Relaxed structures: Mn2Ge

In Mn2Ge, one Ge atom in 12 was replaced by Fe, Ni or Zn. All runs used one cell of 36 atoms, in which the atoms and the lattice relaxed.

Mn2Ge (P63/mmc), spin-polarized, relaxed in r2SCAN:
{"group": "P6_3/mmc", "cell": {"a": 4.243, "c": 5.277}, "sites": [["Ge", "2c", "1/3", "2/3", 0.25], ["Mn", "2a", 0, 0, 0], ["Mn", "2d", "1/3", "2/3", 0.75]]}

Mn2Ge (P63/mmc), spin-polarized, relaxed in r2SCAN+rVV10:
{"group": "P6_3/mmc", "cell": {"a": 4.228, "c": 5.246}, "sites": [["Ge", "2c", "1/3", "2/3", 0.25], ["Mn", "2a", 0, 0, 0], ["Mn", "2d", "1/3", "2/3", 0.75]]}

Fe substituting for Ge in Mn2Ge (P63/mmc), 1 in 12, spin-polarized, relaxed in r2SCAN:
{"group": "P-62m", "cell": {"a": 7.381, "c": 10.578}, "sites": [["Fe", "1a", 0, 0, 0], ["Ge", "1b", 0, 0, 0.5], ["Ge", "2c", "1/3", "2/3", 0], ["Ge", "2d", "1/3", "2/3", 0.5], ["Ge", "6i", 0, 0.6668, 0.2497], ["Mn", "2e", 0, 0, 0.2463], ["Mn", "3f", 0, 0.6672, 0], ["Mn", "3g", 0, 0.6665, 0.5], ["Mn", "4h", "1/3", "2/3", 0.2531], ["Mn", "6i", 0, 0.332, 0.3749], ["Mn", "6i", 0, 0.333, 0.126]]}

Fe substituting for Ge in Mn2Ge (P63/mmc), 1 in 12, spin-polarized, relaxed in PBEsol:
{"group": "P-62m", "cell": {"a": 7.095, "c": 9.903}, "sites": [["Fe", "1a", 0, 0, 0], ["Ge", "1b", 0, 0, 0.5], ["Ge", "2c", "1/3", "2/3", 0], ["Ge", "2d", "1/3", "2/3", 0.5], ["Ge", "6i", 0, 0.6683, 0.2493], ["Mn", "2e", 0, 0, 0.2357], ["Mn", "3f", 0, 0.6844, 0], ["Mn", "3g", 0, 0.6645, 0.5], ["Mn", "4h", "1/3", "2/3", 0.2527], ["Mn", "6i", 0, 0.3321, 0.3745], ["Mn", "6i", 0, 0.3371, 0.1244]]}

Fe substituting for Ge in Mn2Ge (P63/mmc), 1 in 12, spin-polarized, relaxed in r2SCAN+rVV10:
{"group": "P-62m", "cell": {"a": 7.35, "c": 10.507}, "sites": [["Fe", "1a", 0, 0, 0], ["Ge", "1b", 0, 0, 0.5], ["Ge", "2c", "1/3", "2/3", 0], ["Ge", "2d", "1/3", "2/3", 0.5], ["Ge", "6i", 0, 0.667, 0.2498], ["Mn", "2e", 0, 0, 0.2462], ["Mn", "3f", 0, 0.6672, 0], ["Mn", "3g", 0, 0.6664, 0.5], ["Mn", "4h", "1/3", "2/3", 0.2525], ["Mn", "6i", 0, 0.3319, 0.375], ["Mn", "6i", 0, 0.3335, 0.126]]}

Ni substituting for Ge in Mn2Ge (P63/mmc), 1 in 12, spin-polarized, relaxed in r2SCAN:
{"group": "P-62m", "cell": {"a": 7.393, "c": 10.648}, "sites": [["Ge", "1a", 0, 0, 0], ["Ge", "2c", "1/3", "2/3", 0], ["Ge", "2d", "1/3", "2/3", 0.5], ["Ge", "6i", 0, 0.3336, 0.2478], ["Mn", "2e", 0, 0, 0.2661], ["Mn", "3f", 0, 0.3343, 0], ["Mn", "3g", 0, 0.3178, 0.5], ["Mn", "4h", "1/3", "2/3", 0.2444], ["Mn", "6i", 0, 0.6559, 0.3734], ["Mn", "6i", 0, 0.6708, 0.1253], ["Ni", "1b", 0, 0, 0.5]]}

Ni substituting for Ge in Mn2Ge (P63/mmc), 1 in 12, spin-polarized, relaxed in PBEsol:
{"group": "P-62m", "cell": {"a": 7.096, "c": 9.896}, "sites": [["Ge", "1b", 0, 0, 0.5], ["Ge", "2c", "1/3", "2/3", 0], ["Ge", "2d", "1/3", "2/3", 0.5], ["Ge", "6i", 0, 0.6683, 0.2478], ["Mn", "2e", 0, 0, 0.245], ["Mn", "3f", 0, 0.6784, 0], ["Mn", "3g", 0, 0.6656, 0.5], ["Mn", "4h", "1/3", "2/3", 0.2525], ["Mn", "6i", 0, 0.3326, 0.3743], ["Mn", "6i", 0, 0.3367, 0.1241], ["Ni", "1a", 0, 0, 0]]}

Ni substituting for Ge in Mn2Ge (P63/mmc), 1 in 12, spin-polarized, relaxed in r2SCAN+rVV10:
{"group": "P-62m", "cell": {"a": 7.354, "c": 10.569}, "sites": [["Ge", "1a", 0, 0, 0], ["Ge", "2c", "1/3", "2/3", 0], ["Ge", "2d", "1/3", "2/3", 0.5], ["Ge", "6i", 0, 0.3335, 0.2481], ["Mn", "2e", 0, 0, 0.2644], ["Mn", "3f", 0, 0.3345, 0], ["Mn", "3g", 0, 0.3186, 0.5], ["Mn", "4h", "1/3", "2/3", 0.2452], ["Mn", "6i", 0, 0.6566, 0.3735], ["Mn", "6i", 0, 0.6708, 0.1251], ["Ni", "1b", 0, 0, 0.5]]}

Zn substituting for Ge in Mn2Ge (P63/mmc), 1 in 12, spin-polarized, relaxed in r2SCAN:
{"group": "P-62m", "cell": {"a": 7.368, "c": 10.574}, "sites": [["Ge", "1a", 0, 0, 0], ["Ge", "2c", "1/3", "2/3", 0], ["Ge", "2d", "1/3", "2/3", 0.5], ["Ge", "6i", 0, 0.3319, 0.2513], ["Mn", "2e", 0, 0, 0.2468], ["Mn", "3f", 0, 0.3333, 0], ["Mn", "3g", 0, 0.3325, 0.5], ["Mn", "4h", "1/3", "2/3", 0.2492], ["Mn", "6i", 0, 0.6656, 0.3734], ["Mn", "6i", 0, 0.6663, 0.1245], ["Zn", "1b", 0, 0, 0.5]]}

Zn substituting for Ge in Mn2Ge (P63/mmc), 1 in 12, spin-polarized, relaxed in PBEsol:
{"group": "P-62m", "cell": {"a": 7.123, "c": 9.958}, "sites": [["Ge", "1a", 0, 0, 0], ["Ge", "2c", "1/3", "2/3", 0], ["Ge", "2d", "1/3", "2/3", 0.5], ["Ge", "6i", 0, 0.3319, 0.2518], ["Mn", "2e", 0, 0, 0.2467], ["Mn", "3f", 0, 0.3329, 0], ["Mn", "3g", 0, 0.3337, 0.5], ["Mn", "4h", "1/3", "2/3", 0.2497], ["Mn", "6i", 0, 0.6639, 0.3752], ["Mn", "6i", 0, 0.6664, 0.1251], ["Zn", "1b", 0, 0, 0.5]]}

Zn substituting for Ge in Mn2Ge (P63/mmc), 1 in 12, spin-polarized, relaxed in r2SCAN+rVV10:
{"group": "P-62m", "cell": {"a": 7.333, "c": 10.506}, "sites": [["Ge", "1b", 0, 0, 0.5], ["Ge", "2c", "1/3", "2/3", 0], ["Ge", "2d", "1/3", "2/3", 0.5], ["Ge", "6i", 0, 0.6682, 0.2485], ["Mn", "2e", 0, 0, 0.2532], ["Mn", "3f", 0, 0.6674, 0], ["Mn", "3g", 0, 0.6667, 0.5], ["Mn", "4h", "1/3", "2/3", 0.2506], ["Mn", "6i", 0, 0.3335, 0.3756], ["Mn", "6i", 0, 0.3343, 0.1265], ["Zn", "1a", 0, 0, 0]]}
